Tetragonal Ti2NiAl from first principles

The starting structure is a calculated one from the Alexandria database (agm005725792).

We optimised the atoms and lattice with plane-wave r2SCAN in our DFT code, keeping the symmetry. We then ran the hybrid HSE06 (our DFT code) on the result. For comparison we relaxed it with PBEsol (our DFT code).

Computing times, on virtual CPUs of a shared AMD EPYC server
Method | k-points | One run
r2SCAN (our DFT code) | 9×9×9 | 50 s on 1 CPU
r2SCAN (VASP) | 9×9×9 | not given
PBEsol (our DFT code) | 9×9×9 | 26 s on 1 CPU
r2SCAN (our DFT code, second run) | 9×9×9 | 49 s on 1 CPU
HSE06 (our DFT code) | 9×9×9 | 96 s on 12 CPUs
HSEsol (our DFT code) | 9×9×9 | 50 s on 12 CPUs
One run is the wall time to compute the 8-atom cell from scratch, at fixed geometry with those k-points, plus any analysis of its bands, orbitals and charges, which differs between methods.

The properties listed below are for a state with no moment on Ni. HSE06 tends to make a metal's bands too wide and its moments too large, so a GGA is often nearer to measurement. The density of states is a broadened average over interpolated bands, and can be 20% or more from the value at the Fermi level itself.

The crystal is tetragonal (I4/mmm). Its primitive cell in extended XYZ format, in Å:
8
Lattice="0 -4.1402 0 -4.1402 0 0 2.0701 -2.0701 -6.7711" pbc="T T T"
Al -2.07 -2.07 -1.958
Al 0 -4.14 -4.813
Ti 0 -2.07 0
Ti -2.07 0 0
Ti -2.07 -2.07 -4.863
Ti 0 -4.14 -1.908
Ni -2.07 -4.14 -3.386
Ni 0 -2.07 -3.386

Formation energy (eV/atom): r2SCAN gives −0.441, PBEsol gives −0.433
Volume per atom (Å³): r2SCAN gives 14.51, PBEsol gives 14.21
Bulk modulus (GPa): PBEsol gives 137
Density of states at E_F (states/eV per atom): r2SCAN gives 1.03, HSE06 gives 0.65, PBEsol gives 1.13
Shear modulus (GPa): PBEsol gives 64
Debye temperature from elasticity (K): PBEsol gives 477

It has no band gap in r2SCAN, and the states at the Fermi level are mainly Ti d. It has none in HSE06 or HSEsol either. The force field MEAM disagrees on the shear modulus, giving 89 GPa.

At 0 K, PBEsol finds no imaginary vibration at the zone centre, though the machine-learned potential PET-OMat-S finds it unstable, with imaginary vibration in a supercell of 32 atoms (down to 53i cm⁻¹).